Ti3VSi8 (Cm)

The starting structure is that of TiSi2 (Cmcm), with 1/4 of the Ti replaced by V in one ordered arrangement.

Method
The DFT code relaxed the cell in PBE, with the DFT code's soft PAW datasets, plane waves to 420 eV, Gaussian smearing of 0.1 eV. A copy was also relaxed with the machine-learned potential PET-OMat-S and r2SCAN.

Computing times, on virtual CPUs of a shared Intel Xeon (Granite Rapids) server
Method | k-points | One run
PBE | 6×6×5 | 99 s on 1 CPU
r2SCAN | 6×6×5 | 80 s on 1 CPU
PET-OMat-S | n/a | under 1 s on 1 CPU
One run is the wall time to compute the 12-atom cell from scratch, at fixed geometry with those k-points, plus any analysis of its bands, orbitals and charges, which differs between methods.

The density of states is a broadened average over interpolated bands, and can be 20% or more from the value at the Fermi level itself.

Properties
Formation energy (eV/atom): PBE gives −0.492, PET-OMat-S gives −0.490, r2SCAN gives −0.476
Volume per atom (Å³): PBE gives 14.02, PET-OMat-S gives 14.05, r2SCAN gives 13.80
Bulk modulus (GPa): PET-OMat-S gives 136
Density of states within 0.4 eV of E_F (states/eV per atom): PBE gives 0.38, r2SCAN gives 0.33

It has no band gap in PBE, and the states at the Fermi level are mainly Ti d and V d.

Stability
At 0 K, PET-OMat-S finds no imaginary vibration in a supercell of 48 atoms.

Structure
The crystal is monoclinic (Cm). Its primitive cell in POSCAR format:
Ti3VSi8
1.0
3.5127 -3.5779 0.0002
3.5127 3.5779 0.0002
-1.756 0 6.691
Si Ti V
8 3 1
Direct
0.5941 0.0945 0.8772
0.9052 0.9052 0.1163
0.7516 0.2504 0.5038
0.7516 0.7516 0.5023
0.0945 0.5941 0.8772
0.4032 0.4032 0.1174
0.2504 0.7516 0.5038
0.2495 0.2495 0.5017
0.4268 0.9266 0.2073
0.9266 0.4268 0.2073
0.5738 0.5738 0.7958
0.0729 0.0729 0.79